Relaxed structures: MgZnSSe

In MgZnSSe, every Mg atom was replaced by Ca, Cd, Sn or Hg. Each began in the structure of MgZnSSe, and the atoms and the lattice relaxed within its symmetry.

MgZnSSe (R3m), relaxed in LDA (CP2K):
{"group": "R3m", "cell": {"a": 3.978, "c": 19.395}, "sites": [["Mg", "3a", 0, 0, 0.4962], ["S", "3a", 0, 0, 0.1219], ["Se", "3a", 0, 0, 0.6285], ["Zn", "3a", 0, 0, 0.0033]]}

CaZnSSe (R3m), relaxed in LDA (CP2K):
{"group": "R3m", "cell": {"a": 4.123, "c": 20.822}, "sites": [["Ca", "3a", 0, 0, 0.4985], ["S", "3a", 0, 0, 0.1139], ["Se", "3a", 0, 0, 0.6339], ["Zn", "3a", 0, 0, 0.0037]]}

CdZnSSe (R3m), relaxed in LDA (CP2K):
{"group": "R3m", "cell": {"a": 4.019, "c": 19.75}, "sites": [["Cd", "3a", 0, 0, 0.4985], ["S", "3a", 0, 0, 0.1186], ["Se", "3a", 0, 0, 0.6302], ["Zn", "3a", 0, 0, 0.0026]]}

SnZnSSe (R3m), unstable to distortion according to a learned potential, relaxed in PBEsol (VASP):
{"group": "R3m", "cell": {"a": 3.948, "c": 24.046}, "sites": [["S", "3a", 0, 0, 0.8935], ["Se", "3a", 0, 0, 0.3595], ["Sn", "3a", 0, 0, 0.5019], ["Zn", "3a", 0, 0, 0.9951]]}

SnZnSSe (R3m), unstable to distortion according to a learned potential, relaxed in LDA (CP2K):
{"group": "R3m", "cell": {"a": 3.907, "c": 23.837}, "sites": [["S", "3a", 0, 0, 0.1061], ["Se", "3a", 0, 0, 0.6405], ["Sn", "3a", 0, 0, 0.4982], ["Zn", "3a", 0, 0, 0.0051]]}

CdZnSSe (R3m), held on the lattice of MgZnSSe, relaxed in PBEsol (VASP):
{"group": "R3m", "cell": {"a": 3.996, "c": 19.544}, "sites": [["Cd", "3a", 0, 0, 0.4981], ["S", "3a", 0, 0, 0.1191], ["Se", "3a", 0, 0, 0.6303], ["Zn", "3a", 0, 0, 0.0024]]}

CdZnSSe (R3m), held on the lattice of MgZnSSe, relaxed in LDA (CP2K):
{"group": "R3m", "cell": {"a": 3.978, "c": 19.395}, "sites": [["Cd", "3a", 0, 0, 0.4984], ["S", "3a", 0, 0, 0.1189], ["Se", "3a", 0, 0, 0.6306], ["Zn", "3a", 0, 0, 0.0021]]}
